Relaxed structures: MoReS4

In a sheet of MoReS4, every Re atom was replaced by Hf or W. Each began in the structure of MoReS4, and the atoms and the in-plane lattice relaxed within its symmetry.

A sheet of MoHfS4, relaxed in PBE (GPAW):
6
Lattice="5.9001 0 0 0 3.3336 0 0 0 16.3199" pbc="T T F"
S 4.013 0 6.575
S 0.887 1.667 6.621
Mo 0.008 0 8.16
Hf 2.976 1.667 8.16
S 4.013 0 9.745
S 0.887 1.667 9.699

A sheet of MoWS4, relaxed in PBE (GPAW):
6
Lattice="5.5179 0 0 0 3.1855 0 0 0 16.2861" pbc="T T F"
S 3.677 0 6.576
S 0.921 1.593 6.575
Mo 0.005 0 8.143
W 2.753 1.593 8.143
S 3.677 0 9.71
S 0.921 1.593 9.711

A sheet of MoHfS4, held on the lattice of MoReS4, relaxed in PBE (GPAW):
6
Lattice="5.5599 0 0 0 3.1386 0 0 0 16.3798" pbc="T T F"
S 3.758 0 6.511
S 0.853 1.569 6.604
Mo 5.545 0 8.19
Hf 2.839 1.569 8.19
S 0.853 1.569 9.776
S 3.758 0 9.869
